MnFe2CoNi8 (Pmm2)

The starting structure is that of Ni3Fe (Pm-3m), with 1/9 of the Ni replaced by Co and 1/3 of the Fe replaced by Mn in one ordered arrangement.

Method
VASP relaxed the cell in PBE, with PBE PAW potentials (Mn_pv, Fe, Co, Ni), a 500 eV cutoff, Gaussian smearing of 0.1 eV. That geometry also served for r2SCAN (VASP) and LDA (Quantum ESPRESSO). A copy was also relaxed with the machine-learned potential PET-OMat-S.

Computing times, on virtual CPUs of a shared server
Method | k-points | One run
PBE (VASP) | 8×8×3 | not given
LDA (Quantum ESPRESSO) | 8×8×3 | 18 min on 16 CPUs
r2SCAN (VASP) | 8×8×3 | not given
PET-OMat-S | n/a | under 1 s on 1 CPU
One run is the wall time to compute the 12-atom cell from scratch, at fixed geometry with those k-points, plus any analysis of its bands, orbitals and charges, which differs between methods.

The density of states is a broadened average over interpolated bands, and can be 20% or more from the value at the Fermi level itself. The formation energy's elemental references include antiferromagnetic fcc Mn. The spins were started parallel, and another order may lie lower.

Properties
Property | Method and value
Formation energy (eV/atom) | PBE gives −0.088, PET-OMat-S gives −0.086
Spin moment per atom (μB) | PBE gives 1.30, r2SCAN gives 1.39, LDA gives 1.29
Volume per atom (Å³) | PBE gives 11.20, PET-OMat-S gives 11.09
Bulk modulus (GPa) | PET-OMat-S gives 170
Density of states within 0.4 eV of E_F (states/eV per atom) | PBE gives 0.84, r2SCAN gives 0.55, LDA gives 0.91

It has no band gap in PBE, and the states at the Fermi level are mainly Ni d.

Stability
At 0 K, PET-OMat-S finds no imaginary vibration in a supercell of 48 atoms.

Structure
The crystal is orthorhombic (Pmm2). Its primitive cell in fractional coordinates:
a, b, c = 3.539, 3.572, 10.635 Å; α, β, γ = 90°, 90°, 90°
Mn 0 0 0.3328
Fe 0 0 0.0019
Fe 0 0 0.6672
Co 0.5 0 0.1616
Ni 0 0.5 0.8337
Ni 0.5 0 0.8329
Ni 0.5 0.5 0.9987
Ni 0 0.5 0.5028
Ni 0.5 0 0.5036
Ni 0.5 0.5 0.6682
Ni 0 0.5 0.1635
Ni 0.5 0.5 0.3331